Relaxed structures: Li7VAs4

In Li7VAs4, one As atom in 8 (site 2 of 2) was replaced by Si, Ge or Te. All runs used one cell of 24 atoms, in which the atoms and the lattice relaxed.

Li7VAs4 (C2/c), relaxed in PBEsol (GPAW):
{"group": "C2/c", "cell": {"a": 13.274, "b": 6.016, "c": 11.907, "beta": 116.72}, "sites": [["As", "8f", 0.1167, 0.4828, 0.9234], ["As", "8f", 0.1173, 0.0393, 0.6939], ["Li", "4e", 0, 0.2386, 0.25], ["Li", "8f", 0.0014, 0.2503, 0.0085], ["Li", "8f", 0.24, 0.2262, 0.1218], ["Li", "8f", 0.2499, 0.2744, 0.6231], ["V", "4e", 0, 0.2609, 0.75]]}

Li7VAs4 (C2/c), relaxed in MS2 (VASP):
{"group": "C2/c", "cell": {"a": 13.242, "b": 6.0, "c": 11.887, "beta": 116.72}, "sites": [["As", "8f", 0.117, 0.4834, 0.9238], ["As", "8f", 0.1178, 0.0379, 0.6939], ["Li", "4e", 0, 0.2392, 0.25], ["Li", "8f", 0.0012, 0.2502, 0.0086], ["Li", "8f", 0.2403, 0.2284, 0.1211], ["Li", "8f", 0.2496, 0.2277, 0.3759], ["V", "4e", 0, 0.2603, 0.75]]}

Si substituting for As (site 2 of 2) in Li7VAs4 (C2/c), 1 in 8, spin-polarized, relaxed in PBEsol (GPAW):
24
Lattice="-0.0034 -6.0097 -0.0006 -6.6521 -3.0086 0.0128 -1.2724 -3.0067 -10.6856" pbc="T T T"
Li -1.302 -7.487 -10.555
As -3.26 -5.909 -9.847
Li -5.282 -7.673 -9.363
Li -5.4 -4.655 -9.376
As -7.427 -6.255 -8.604
Li -2.637 -7.588 -8.007
V -2.63 -4.579 -8.005
As -4.495 -9.26 -7.409
Li -6.507 -7.666 -6.635
Li -6.633 -4.669 -6.647
As -2.005 -5.914 -6.164
Li -3.936 -7.532 -5.432
Li -3.993 -4.513 -5.255
As -5.939 -6.118 -4.518
Li -1.287 -7.377 -4.063
Li -1.451 -4.339 -4.074
As -3.41 -2.78 -3.264
V -5.273 -7.444 -2.673
Li -5.27 -4.463 -2.674
Si -0.457 -5.742 -2.081
Li -2.518 -7.342 -1.303
Li -2.684 -4.344 -1.278
As -4.696 -6.112 -0.799
Li -6.643 -4.538 -0.055

Ge substituting for As (site 2 of 2) in Li7VAs4 (C2/c), 1 in 8, spin-polarized, relaxed in PBEsol (GPAW):
24
Lattice="-0.0087 -6.0158 0.0015 -6.6642 -3.0175 0.0178 -1.2707 -3.0071 -10.6859" pbc="T T T"
Li -1.3 -7.485 -10.542
As -3.267 -5.917 -9.842
Li -5.292 -7.682 -9.356
Li -5.405 -4.662 -9.371
As -7.442 -6.267 -8.599
Li -2.645 -7.597 -8.001
V -2.633 -4.583 -8.003
As -4.504 -9.271 -7.404
Li -6.52 -7.679 -6.63
Li -6.64 -4.676 -6.647
As -2.008 -5.92 -6.162
Li -3.943 -7.539 -5.43
Li -3.998 -4.521 -5.253
As -5.947 -6.124 -4.517
Li -1.298 -7.392 -4.069
Li -1.453 -4.333 -4.085
As -3.411 -2.781 -3.264
V -5.276 -7.447 -2.672
Li -5.266 -4.473 -2.675
Ge -0.473 -5.755 -2.075
Li -2.532 -7.354 -1.295
Li -2.704 -4.346 -1.27
As -4.708 -6.121 -0.792
Li -6.659 -4.561 -0.042

Te substituting for As (site 2 of 2) in Li7VAs4 (C2/c), 1 in 8, spin-polarized, relaxed in PBEsol (GPAW):
24
Lattice="-0.0219 -6.0755 0.0082 -6.7344 -3.0619 0.0239 -1.2851 -3.028 -10.7221" pbc="T T T"
Li -1.294 -7.531 -10.533
As -3.282 -5.979 -9.854
Li -5.333 -7.748 -9.358
Li -5.426 -4.701 -9.382
As -7.507 -6.333 -8.604
Li -2.661 -7.665 -8.011
V -2.643 -4.612 -8.027
As -4.528 -9.354 -7.426
Li -6.67 -4.708 -6.681
Li -6.587 -7.755 -6.646
As -2.022 -5.962 -6.189
Li -3.996 -7.589 -5.456
Li -4.036 -4.568 -5.289
As -5.992 -6.164 -4.555
Li -1.468 -4.339 -4.155
Li -1.377 -7.521 -4.142
As -3.462 -2.821 -3.299
V -5.291 -7.471 -2.702
Li -5.309 -4.525 -2.7
Te -0.639 -5.881 -2.053
Li -2.693 -7.57 -1.214
Li -2.827 -4.358 -1.246
As -4.749 -6.168 -0.781
Li -6.706 -4.663 0.022

Te substituting for As (site 2 of 2) in Li7VAs4 (C2/c), 1 in 8, spin-polarized, relaxed in MS2 (VASP):
24
Lattice="-0.0179 -6.0532 0.0117 -6.7361 -3.0462 0.0284 -1.2795 -3.0098 -10.7236" pbc="T T T"
Li -7.973 -7.671 -10.687
Li -1.272 -7.477 -10.521
As -3.287 -5.952 -9.847
Li -5.338 -7.716 -9.363
Li -5.425 -4.65 -9.392
As -7.513 -6.295 -8.595
Li -2.662 -7.628 -8.01
V -2.65 -4.584 -8.027
As -4.531 -9.305 -7.417
Li -6.684 -4.661 -6.693
Li -6.592 -7.708 -6.645
As -2.018 -5.933 -6.186
Li -3.98 -7.561 -5.467
Li -4.033 -4.54 -5.284
As -6.008 -6.107 -4.58
Li -1.452 -4.338 -4.152
Li -1.366 -7.487 -4.123
As -3.427 -2.825 -3.29
V -5.26 -7.437 -2.766
Li -5.298 -4.515 -2.663
Te -0.628 -5.863 -2.042
Li -2.704 -7.541 -1.185
Li -2.837 -4.385 -1.238
As -4.743 -6.142 -0.753
